Crystal record: W3MoSe3Te5 (Pm)

The starting structure is that of WTe2 (Pmn2_1), with 3/8 of the Te replaced by Se and 1/4 of the W replaced by Mo in one ordered arrangement.

The geometry is from r2SCAN+D3(BJ) (VASP, 450 eV cutoff) under symmetry constraints. Values from PBE+D3(BJ) (GPAW) and LDA (VASP) follow a separate relaxation.

Computing times, on virtual CPUs of a shared server
Method | k-points | One run
r2SCAN+D3(BJ) (VASP) | 5×9×2 | not given
r2SCAN+D3(BJ) (GPAW) | 5×9×2 | 2.2 min on 8 CPUs
PBE+D3(BJ) (GPAW) | 5×9×2 | 1.7 min on 4 CPUs
LDA (VASP) | 5×9×2 | not given
r2SCAN (VASP) | 5×9×2 | not given
One run is the wall time to compute the 12-atom cell from scratch, at fixed geometry with those k-points, plus any analysis of its bands, orbitals and charges, which differs between methods.

The density of states is a broadened average over interpolated bands, and can be 20% or more from the value at the Fermi level itself. The k-mesh alone can make changes of about 3% in the density of states, so its trend here is hardly resolved.

The crystal is monoclinic (Pm). Its primitive cell in fractional coordinates:
a, b, c = 6.178, 3.403, 13.839 Å; α, β, γ = 90°, 93.83°, 90°
Se 0.2 0.5 0.9194
Se 0.2704 0.5 0.3669
Se 0.8921 0.5 0.1438
Mo 0.0309 0.5 0.5089
Te 0.7639 0 0.3901
Te 0.6849 0 0.8599
Te 0.1543 0 0.6533
Te 0.3822 0 0.1255
Te 0.6538 0.5 0.6076
W 0.9755 0 0.0175
W 0.6066 0.5 0.0044
W 0.3855 0 0.4933

Formation energy (eV/atom): r2SCAN+D3(BJ) gives −0.314, PBE+D3(BJ) gives −0.274, LDA gives −0.296
Volume per atom (Å³): r2SCAN+D3(BJ) gives 24.19, PBE+D3(BJ) gives 22.94, LDA gives 23.00
Density of states within 0.4 eV of E_F (states/eV per atom): r2SCAN+D3(BJ) gives 0.22, PBE+D3(BJ) gives 0.30, LDA gives 0.29

It has no band gap in r2SCAN+D3(BJ), and the states at the Fermi level are mainly W d and Te p.